Computed properties of Ga2Al2Sb3As (Cm)

This crystal was derived from GaAlSb2 (Cm; itself made from AlSb by substitution) by replacing 25% of the Sb by As in an ordered pattern.

Method
PBE: plane-wave DFT (GPAW), gave the structure
SevenNet-0+D3(BJ): machine-learned potential, relaxed for itself

Computing times, on virtual CPUs of a shared server
Method | k-points | One run
PBE (GPAW) | 7×7×4 | 5 min on 4 CPUs
SevenNet-0+D3(BJ) | n/a | under 1 s on 1 CPU
One run is the wall time to compute the 8-atom cell from scratch, at fixed geometry with those k-points, plus any analysis of its bands, orbitals and charges, which differs between methods.

Properties
Method | Band gap (eV) | Formation energy (eV/atom) | Volume per atom (Å³) | Bulk modulus (GPa)
PBE | 0.28 | −0.215 | 28.35 | n/a
SevenNet-0+D3(BJ) | n/a | −0.154 | 27.28 | 53

The PBE gap is so narrow that the bands may be crossed or inverted.

Stability
At 0 K, SevenNet-0+D3(BJ) finds no imaginary vibration in a supercell of 64 atoms. Its PBE energy of mixing from GaAlSb2 and GaAlAs2 in the Cm structure is +19 meV/atom.

Structure
{"space_group": "Cm (No. 8)", "abc_angstrom": [14.301, 4.311, 7.473], "angles": [90, 100.09, 90], "sites": [["Al", "2a", 0.9947, 0, 0.9837], ["Al", "2a", 0.7473, 0, 0.2491], ["Ga", "2a", 0.4981, 0, 0.5142], ["Ga", "2a", 0.2596, 0, 0.7521], ["As", "2a", 0.4384, 0, 0.8148], ["Sb", "2a", 0.9374, 0, 0.3126], ["Sb", "2a", 0.1855, 0, 0.0557], ["Sb", "2a", 0.689, 0, 0.5678]]}

Ga has 1 As at 2.52 to 2.54 and 3 Sb at 2.66 to 2.69 Å.